Relaxed structures: TiTaIr2Co4

In TiTaIr2Co4, a fraction x of the Ta atoms was replaced by Al. Every composition used one cell of 16 atoms with 2 of these sites, and the atoms and the lattice relaxed.

TiTaIr2Co4 (Pmm2), relaxed in PBEsol (VASP):
{"group": "Pmm2", "cell": {"a": 3.657, "b": 3.671, "c": 7.37}, "sites": [["Co", "1b", 0, 0.5, 0.2456], ["Co", "1b", 0, 0.5, 0.7539], ["Co", "1c", 0.5, 0, 0.7533], ["Co", "1d", 0.5, 0.5, 0.9935], ["Ir", "1c", 0.5, 0, 0.2454], ["Ir", "1d", 0.5, 0.5, 0.5094], ["Ta", "1a", 0, 0, 0.9908], ["Ti", "1a", 0, 0, 0.508]]}

TiAlIr2Co4 (Pmm2), spin-polarized, relaxed in PBEsol (VASP):
{"group": "Pmm2", "cell": {"a": 3.657, "b": 3.703, "c": 7.072}, "sites": [["Al", "1a", 0, 0, 0.9905], ["Co", "1b", 0, 0.5, 0.2412], ["Co", "1b", 0, 0.5, 0.7631], ["Co", "1c", 0.5, 0, 0.7616], ["Co", "1d", 0.5, 0.5, 0.9894], ["Ir", "1c", 0.5, 0, 0.2357], ["Ir", "1d", 0.5, 0.5, 0.5107], ["Ti", "1a", 0, 0, 0.5077]]}
